Relaxed structures: SnBiSbSe4

In SnBiSbSe4, every Se atom was replaced by S or Te. Each began in the structure of SnBiSbSe4, and the atoms and the lattice relaxed within its symmetry.

SnBiSbSe4 (R3m), unstable to distortion according to a learned potential, relaxed in r2SCAN+rVV10 (VASP):
{"group": "R3m", "cell": {"a": 4.085, "c": 38.802}, "sites": [["Bi", "3a", 0, 0, 0.1383], ["Sb", "3a", 0, 0, 0.8681], ["Se", "3a", 0, 0, 0.2874], ["Se", "3a", 0, 0, 0.4309], ["Se", "3a", 0, 0, 0.5749], ["Se", "3a", 0, 0, 0.703], ["Sn", "3a", 0, 0, 0.9975]]}

SnBiSbSe4 (R3m), unstable to distortion according to a learned potential, relaxed in rev-vdW-DF2 (VASP):
{"group": "R3m", "cell": {"a": 4.135, "c": 38.108}, "sites": [["Bi", "3a", 0, 0, 0.1366], ["Sb", "3a", 0, 0, 0.8673], ["Se", "3a", 0, 0, 0.288], ["Se", "3a", 0, 0, 0.4281], ["Se", "3a", 0, 0, 0.5743], ["Se", "3a", 0, 0, 0.7068], ["Sn", "3a", 0, 0, 0.999]]}

SnBiSbSe4 (R3m), unstable to distortion according to a learned potential, relaxed in LDA (CP2K):
{"group": "R3m", "cell": {"a": 4.042, "c": 37.635}, "sites": [["Bi", "3a", 0, 0, 0.8639], ["Sb", "3a", 0, 0, 0.1332], ["Se", "3a", 0, 0, 0.2926], ["Se", "3a", 0, 0, 0.425], ["Se", "3a", 0, 0, 0.574], ["Se", "3a", 0, 0, 0.7106], ["Sn", "3a", 0, 0, 0.0006]]}

SnBiSbS4 (R3m), relaxed in r2SCAN+rVV10 (VASP):
{"group": "R3m", "cell": {"a": 3.623, "c": 45.892}, "sites": [["Bi", "3a", 0, 0, 0.8679], ["S", "3a", 0, 0, 0.3012], ["S", "3a", 0, 0, 0.429], ["S", "3a", 0, 0, 0.5718], ["S", "3a", 0, 0, 0.6991], ["Sb", "3a", 0, 0, 0.1308], ["Sn", "3a", 0, 0, 0.0001]]}

SnBiSbS4 (R3m), relaxed in rev-vdW-DF2 (VASP):
{"group": "R3m", "cell": {"a": 3.654, "c": 44.705}, "sites": [["Bi", "3a", 0, 0, 0.8677], ["S", "3a", 0, 0, 0.2999], ["S", "3a", 0, 0, 0.4278], ["S", "3a", 0, 0, 0.5729], ["S", "3a", 0, 0, 0.7005], ["Sb", "3a", 0, 0, 0.131], ["Sn", "3a", 0, 0, 0.0001]]}

SnBiSbS4 (R3m), relaxed in LDA (CP2K) (doubtful: it relaxed to a cell whose proportions differ from the given one's by over 8%):
{"group": "R3m", "cell": {"a": 3.627, "c": 42.127}, "sites": [["Bi", "3a", 0, 0, 0.1312], ["S", "3a", 0, 0, 0.2982], ["S", "3a", 0, 0, 0.4239], ["S", "3a", 0, 0, 0.5751], ["S", "3a", 0, 0, 0.7017], ["Sb", "3a", 0, 0, 0.87], ["Sn", "3a", 0, 0, 0]]}

SnBiSbTe4 (R3m), relaxed in r2SCAN+rVV10 (VASP):
{"group": "R3m", "cell": {"a": 4.377, "c": 40.981}, "sites": [["Bi", "3a", 0, 0, 0.1444], ["Sb", "3a", 0, 0, 0.862], ["Sn", "3a", 0, 0, 0.9987], ["Te", "3a", 0, 0, 0.284], ["Te", "3a", 0, 0, 0.4354], ["Te", "3a", 0, 0, 0.5703], ["Te", "3a", 0, 0, 0.7053]]}

SnBiSbTe4 (R3m), relaxed in rev-vdW-DF2 (VASP):
{"group": "R3m", "cell": {"a": 4.411, "c": 40.538}, "sites": [["Bi", "3a", 0, 0, 0.8576], ["Sb", "3a", 0, 0, 0.1384], ["Sn", "3a", 0, 0, 0.0002], ["Te", "3a", 0, 0, 0.2918], ["Te", "3a", 0, 0, 0.43], ["Te", "3a", 0, 0, 0.5673], ["Te", "3a", 0, 0, 0.7147]]}

SnBiSbTe4 (R3m), relaxed in LDA (CP2K):
{"group": "R3m", "cell": {"a": 4.359, "c": 39.556}, "sites": [["Bi", "3a", 0, 0, 0.1424], ["Sb", "3a", 0, 0, 0.8606], ["Sn", "3a", 0, 0, 0.9997], ["Te", "3a", 0, 0, 0.2871], ["Te", "3a", 0, 0, 0.4318], ["Te", "3a", 0, 0, 0.5697], ["Te", "3a", 0, 0, 0.7087]]}

SnBiSbS4 (R3m), held on the lattice of SnBiSbSe4, relaxed in r2SCAN+rVV10 (VASP):
{"group": "R3m", "cell": {"a": 4.085, "c": 38.806}, "sites": [["Bi", "3a", 0, 0, 0.135], ["S", "3a", 0, 0, 0.2986], ["S", "3a", 0, 0, 0.4366], ["S", "3a", 0, 0, 0.5613], ["S", "3a", 0, 0, 0.7003], ["Sb", "3a", 0, 0, 0.8688], ["Sn", "3a", 0, 0, 0.9994]]}

SnBiSbS4 (R3m), held on the lattice of SnBiSbSe4, relaxed in rev-vdW-DF2 (VASP):
{"group": "R3m", "cell": {"a": 4.136, "c": 38.102}, "sites": [["Bi", "3a", 0, 0, 0.8669], ["S", "3a", 0, 0, 0.2981], ["S", "3a", 0, 0, 0.4358], ["S", "3a", 0, 0, 0.5664], ["S", "3a", 0, 0, 0.7025], ["Sb", "3a", 0, 0, 0.13], ["Sn", "3a", 0, 0, 0.0003]]}

SnBiSbS4 (R3m), held on the lattice of SnBiSbSe4, relaxed in LDA (CP2K):
{"group": "R3m", "cell": {"a": 4.039, "c": 37.676}, "sites": [["Bi", "3a", 0, 0, 0.1291], ["S", "3a", 0, 0, 0.2967], ["S", "3a", 0, 0, 0.4253], ["S", "3a", 0, 0, 0.5723], ["S", "3a", 0, 0, 0.704], ["Sb", "3a", 0, 0, 0.8725], ["Sn", "3a", 0, 0, 0.0001]]}
